Relaxed structures: Mg3Cd

Films of Mg3Cd with (111) faces were cut to different thicknesses. Each has the bulk's composition, and bare surfaces. The in-plane lattice was held at the bulk's, and all atoms relaxed.

The (111) surface of Mg3Cd (Pm-3m), 5.1 Å film, relaxed in PBEsol (VASP):
8
Lattice="6.2271 0 0 -3.1135 5.3928 0 0 0 15.5422" pbc="T T F"
Mg 1.563 0.903 6.43
Mg 4.664 0.903 6.43
Mg 3.114 3.588 6.43
Cd 0 3.595 6.516
Cd 3.114 1.798 9.026
Mg 0 1.805 9.112
Mg -1.55 4.49 9.112
Mg 1.55 4.49 9.112

The (111) surface of Mg3Cd (Pm-3m), 7.6 Å film, relaxed in PBEsol (VASP):
12
Lattice="6.2271 0 0 -3.1135 5.3928 0 0 0 18.0844" pbc="T T F"
Mg 1.568 0.905 6.4
Mg 4.659 0.905 6.4
Mg 3.114 3.583 6.4
Cd 0 3.595 6.479
Mg 0 1.798 9.042
Cd 3.114 1.798 9.042
Mg -1.557 4.494 9.042
Mg 1.557 4.494 9.042
Cd 0 0 11.605
Mg 3.114 0.013 11.685
Mg 1.568 2.69 11.685
Mg 4.659 2.69 11.685

The (111) surface of Mg3Cd (Pm-3m), 10.2 Å film, relaxed in PBEsol (VASP):
16
Lattice="6.2271 0 0 -3.1135 5.3928 0 0 0 20.6265" pbc="T T F"
Mg 1.564 0.903 6.377
Mg 4.664 0.903 6.377
Mg 3.114 3.587 6.377
Cd 0 3.595 6.476
Mg 0 1.794 9.011
Cd 3.114 1.798 8.998
Mg -1.56 4.496 9.011
Mg 1.56 4.496 9.011
Cd 0 0 11.629
Mg 3.114 0.003 11.616
Mg 1.56 2.695 11.616
Mg 4.667 2.695 11.616
Mg 1.55 0.895 14.25
Mg 4.677 0.895 14.25
Cd 0 3.595 14.151
Mg 3.114 3.603 14.25

The (111) surface of Mg3Cd (Pm-3m), 12.7 Å film, relaxed in PBEsol (VASP):
20
Lattice="6.2271 0 0 -3.1135 5.3928 0 0 0 23.1687" pbc="T T F"
Mg 1.57 0.906 6.424
Mg 4.657 0.906 6.424
Mg 3.114 3.58 6.424
Cd 0 3.595 6.492
Mg 0 1.792 9.038
Cd 3.114 1.798 9.043
Mg -1.561 4.497 9.038
Mg 1.561 4.497 9.038
Cd 0 0 11.584
Mg 3.114 0 11.584
Mg -1.557 2.696 11.584
Mg 1.557 2.696 11.584
Mg 1.552 0.896 14.131
Mg 4.675 0.896 14.131
Cd 0 3.595 14.126
Mg 3.114 3.601 14.131
Mg 0 1.813 16.745
Cd 3.114 1.798 16.677
Mg -1.543 4.486 16.745
Mg 1.543 4.486 16.745
